Monoclinic HfMo2VN4 from first principles

This crystal was derived from HfZr2VN4 (R3m; itself made from HfN by substitution) by replacing Zr by Mo.

How was it computed?
We optimised the atoms and lattice with plane-wave PBEsol, keeping the symmetry. We then ran the hybrid HSE06 on the result. For comparison we relaxed it with r2SCAN.

Computing times, on virtual CPUs of a shared AMD EPYC server
Method | k-points | One run
PBEsol | 10×6×10 | 2.7 min on 2 CPUs
r2SCAN | 10×6×10 | 2 min on 2 CPUs
HSE06 | 10×6×10 | 4.6 min on 16 CPUs
PBEsol+DMFT (w2dynamics) | 12×6×12 | not given
One run is the wall time to compute the 16-atom cell from scratch, at fixed geometry with those k-points, plus any analysis of its bands, orbitals and charges, which differs between methods. DMFT's k-points and times are for primitive cells, which can have fewer atoms, and one run covers its bands and all the iterations of its loop.

A machine-learned potential finds that this structure, once disturbed, distorts and gains at least 24 meV per atom. HSE06 tends to make a metal's bands too wide and its moments too large, so a GGA is often nearer to measurement. The density of states is a broadened average over interpolated bands, and can be 20% or more from the value at the Fermi level itself.

Where are the atoms?
data_HfMo2VN4
_symmetry_space_group_name_H-M 'Cm'
_symmetry_Int_Tables_number 8
_cell_length_a 20.353
_cell_length_b 2.996
_cell_length_c 5.227
_cell_angle_alpha 90
_cell_angle_beta 94.53
_cell_angle_gamma 90
loop_
_atom_site_label
_atom_site_fract_x
_atom_site_fract_y
_atom_site_fract_z
N1 0.932 0 0.3149
N2 0.3162 0 0.432
N3 0.1792 0 0.0561
N4 0.5733 0 0.1889
V1 0.1256 0 0.4107
Mo1 0.0081 0 0.0553
Mo2 0.3732 0 0.0815
Hf1 0.7447 0 0.2467
N5 0.4475 0 0.8189
N6 0.8084 0 0.9328
N7 0.6829 0 0.5555
N8 0.0599 0 0.693
V2 0.6253 0 0.8453
Mo3 0.5011 0 0.4678
Mo4 0.8778 0 0.6586
Hf2 0.2447 0 0.7421

What does the calculation predict?
Method | Formation energy (eV/atom) | Volume per atom (Å³) | Density of states within 0.4 eV of E_F (states/eV per atom)
PBEsol | −0.924 | 9.93 | 0.42
HSE06 | n/a | n/a | 0.23
r2SCAN | −0.895 | 10.17 | 0.36

It has no band gap in PBEsol, and the states at the Fermi level are mainly Mo d and V d. It has none in HSE06 either. The machine-learned potential MACE-MPA-0 has no result, as it relaxes the crystal to another structure. Dynamical mean-field theory (PBEsol+DMFT in w2dynamics; U = 3.7 eV and J = 0.53 eV on Mo d; U = 5.8 eV and J = 0.64 eV on V d; a static U of 6 eV on N p) describes the paramagnet at 600 K. Such results depend on U and J, and some true Mott insulators stay metals. The paramagnet is a Fermi liquid. It has a mass enhancement of 1.3 and no large unscreened d moment.